HfMo2Si2C5 (R3m)

This crystal was derived from HfNb2Si2C5 (R3m; itself made from SiC by substitution) by replacing Nb by Mo.

Method
The geometry is from r2SCAN (500 eV cutoff) under symmetry constraints. Values from the hybrid HSE06 and PBEsol follow a separate relaxation.

Computing times, on virtual CPUs of a shared AMD EPYC server
Method | k-points | One run
r2SCAN | 10×10×10 | 2.1 min on 1 CPU
PBEsol | 10×10×10 | 85 s on 1 CPU
r2SCAN+SOC | 10×10×10 | 2.3 min on 2 CPUs
HSE06 | 10×10×10 | 55 s on 16 CPUs
PBEsol+DMFT (w2dynamics) | 12×12×12 | not given
One run is the wall time to compute the 10-atom cell from scratch, at fixed geometry with those k-points, plus any analysis of its bands, orbitals and charges, which differs between methods. DMFT's k-points and times are for primitive cells, which can have fewer atoms, and one run covers its bands and all the iterations of its loop.

The formation energy's elemental references include diamond-cubic C. HSE06 tends to make a metal's bands too wide and its moments too large, so a GGA is often nearer to measurement. The density of states is a broadened average over interpolated bands, and can be 20% or more from the value at the Fermi level itself. A review of the runs doubts the density of states, as the average over energy may be far from the value at the Fermi level itself, and can even change the other way.

Structure
data_HfMo2Si2C5
_symmetry_space_group_name_H-M 'R3m'
_symmetry_Int_Tables_number 160
_cell_length_a 3.207
_cell_length_b 3.207
_cell_length_c 41.903
_cell_angle_alpha 90
_cell_angle_beta 90
_cell_angle_gamma 120
loop_
_atom_site_label
_atom_site_fract_x
_atom_site_fract_y
_atom_site_fract_z
C1 0 0 0.1308
C2 0 0 0.4047
C3 0 0 0.5926
C4 0 0 0.8677
C5 0 0 0.0017
Si1 0 0 0.0846
Si2 0 0 0.5483
Mo1 0 0 0.3539
Mo2 0 0 0.8175
Hf1 0 0 0.9483

Properties
Formation energy (eV/atom): r2SCAN gives 0.148, HSE06 gives 0.273, PBEsol gives 0.241
Volume per atom (Å³): r2SCAN gives 12.44, HSE06 gives 12.31, PBEsol gives 12.28
Density of states at E_F (states/eV per atom): r2SCAN gives 0.36, HSE06 gives 0.25, PBEsol gives 0.39
Highest phonon at Γ (cm⁻¹): r2SCAN gives 838, PBEsol gives 830

It has no band gap in r2SCAN, and the states at the Fermi level are mainly Mo d. It has none in HSE06 either. Dynamical mean-field theory (PBEsol+DMFT in w2dynamics; U = 3.2 eV and J = 0.53 eV on Mo d) describes the paramagnet at 600 K. Such results depend on U and J. The paramagnet is a Fermi liquid. It has a mass enhancement of 1.2 and no large unscreened d moment.

Stability
At 0 K, r2SCAN finds no imaginary vibration at the zone centre, though PBEsol finds a vibration that is very soft or unstable. In r2SCAN it is unstable against its elements.